Relaxed structures: Zn3P2

In Zn3P2, every Zn atom was replaced by Mg or Cd. Each began in the structure of Zn3P2, and the atoms and the lattice relaxed within its symmetry.

Zn3P2 (Pn-3m), unstable to distortion according to a learned potential, relaxed in PBE+rVV10L (VASP):
{"group": "Pn-3m", "origin": 2, "cell": {"a": 5.684}, "sites": [["P", "4b", 0, 0, 0], ["Zn", "6d", 0.25, 0.25, 0.75]]}

Zn3P2 (Pn-3m), unstable to distortion according to a learned potential, relaxed in PBEsol (SIESTA):
{"group": "Pn-3m", "origin": 2, "cell": {"a": 5.677}, "sites": [["P", "4b", 0, 0, 0], ["Zn", "6d", 0.25, 0.25, 0.75]]}

Mg3P2 (Pn-3m), relaxed in r2SCAN (our DFT code):
{"group": "Pn-3m", "origin": 2, "cell": {"a": 5.992}, "sites": [["Mg", "6d", 0.25, 0.25, 0.75], ["P", "4b", 0, 0, 0]]}

Mg3P2 (Pn-3m), relaxed in PBE+rVV10L (VASP):
{"group": "Pn-3m", "origin": 2, "cell": {"a": 6.005}, "sites": [["Mg", "6d", 0.25, 0.25, 0.75], ["P", "4b", 0, 0, 0]]}

Mg3P2 (Pn-3m), relaxed in PBEsol (SIESTA):
{"group": "Pn-3m", "origin": 2, "cell": {"a": 6.044}, "sites": [["Mg", "6d", 0.25, 0.25, 0.75], ["P", "4b", 0, 0, 0]]}

Cd3P2 (Pn-3m), unstable to distortion according to a learned potential, relaxed in r2SCAN (our DFT code):
{"group": "Pn-3m", "origin": 2, "cell": {"a": 6.196}, "sites": [["Cd", "6d", 0.25, 0.25, 0.75], ["P", "4b", 0, 0, 0]]}

Cd3P2 (Pn-3m), unstable to distortion according to a learned potential, relaxed in PBE (our DFT code):
{"group": "Pn-3m", "origin": 2, "cell": {"a": 6.253}, "sites": [["Cd", "6d", 0.25, 0.25, 0.75], ["P", "4b", 0, 0, 0]]}

Cd3P2 (Pn-3m), unstable to distortion according to a learned potential, relaxed in PBE+rVV10L (VASP):
{"group": "Pn-3m", "origin": 2, "cell": {"a": 6.22}, "sites": [["Cd", "6d", 0.25, 0.25, 0.75], ["P", "4b", 0, 0, 0]]}

Cd3P2 (Pn-3m), unstable to distortion according to a learned potential, relaxed in PBEsol (SIESTA):
{"group": "Pn-3m", "origin": 2, "cell": {"a": 6.184}, "sites": [["Cd", "6d", 0.25, 0.25, 0.75], ["P", "4b", 0, 0, 0]]}
